Relaxed structures: In2MnFeO6

One point defect at a time was put into In2MnFeO6: O vacancy (next to 3 Fe); In vacancy. The perfect cell has 30 atoms. Its lattice was held, and the atoms relaxed.

A neutral O vacancy (next to 3 Fe) in In2MnFeO6 (P-6m2), 30-atom cell, spin-polarized, relaxed in PBEsol (VASP):
{"group": "P-62m", "cell": {"a": 5.802, "c": 12.028}, "sites": [["Fe", "3f", 0, 0.3816, 0], ["In", "2e", 0, 0, 0.2496], ["In", "4h", "1/3", "2/3", 0.2496], ["Mn", "3g", 0, 0.6668, 0.5], ["O", "1b", 0, 0, 0.5], ["O", "2c", "1/3", "2/3", 0], ["O", "2d", "1/3", "2/3", 0.5], ["O", "6i", 0, 0.3329, 0.1599], ["O", "6i", 0, 0.6672, 0.3382]]}

A neutral In vacancy in In2MnFeO6 (P-6m2), 30-atom cell, spin-polarized, relaxed in PBEsol (VASP):
{"group": "P31m", "cell": {"a": 5.802, "c": 12.028}, "sites": [["Fe", "3c", 0, 0.3379, 0.0014], ["In", "1a", 0, 0, 0.7507], ["In", "2b", "1/3", "2/3", 0.2513], ["In", "2b", "1/3", "2/3", 0.7501], ["Mn", "3c", 0, 0.6632, 0.4972], ["O", "1a", 0, 0, 0.0017], ["O", "1a", 0, 0, 0.5001], ["O", "2b", "1/3", "2/3", 0.5107], ["O", "2b", "1/3", "2/3", 0.9899], ["O", "3c", 0, 0.3312, 0.8402], ["O", "3c", 0, 0.3757, 0.1473], ["O", "3c", 0, 0.6241, 0.3477], ["O", "3c", 0, 0.6689, 0.6632]]}
